Relaxed structures: Cu2GaAlO4

One point defect at a time was put into Cu2GaAlO4: O vacancy (next to 3 Al and 1 Cu); O vacancy (next to 1 Cu and 3 Ga); Al vacancy. The perfect cell has 32 atoms. Its lattice was held, and the atoms relaxed.

A neutral O vacancy (next to 1 Cu and 3 Ga) in Cu2GaAlO4 (P-3m1), 32-atom cell, relaxed in PBEsol (VASP):
{"group": "P3m1", "cell": {"a": 5.823, "c": 11.368}, "sites": [["Al", "1b", "1/3", "2/3", 0.4988], ["Al", "3d", 0.3311, 0.1656, 0.502], ["Cu", "1a", 0, 0, 0.7733], ["Cu", "1c", "2/3", "1/3", 0.251], ["Cu", "3d", 0.0048, 0.5024, 0.7455], ["Cu", "3d", 0.1646, 0.3291, 0.2531], ["Ga", "1b", "1/3", "2/3", 0.0013], ["Ga", "3d", 0.3273, 0.1636, 0.9943], ["O", "1a", 0, 0, 0.5903], ["O", "1c", "2/3", "1/3", 0.0861], ["O", "1c", "2/3", "1/3", 0.416], ["O", "3d", 0.0007, 0.5004, 0.5834], ["O", "3d", 0.0036, 0.5018, 0.9071], ["O", "3d", 0.1653, 0.3305, 0.0893], ["O", "3d", 0.1659, 0.3317, 0.4168]]}
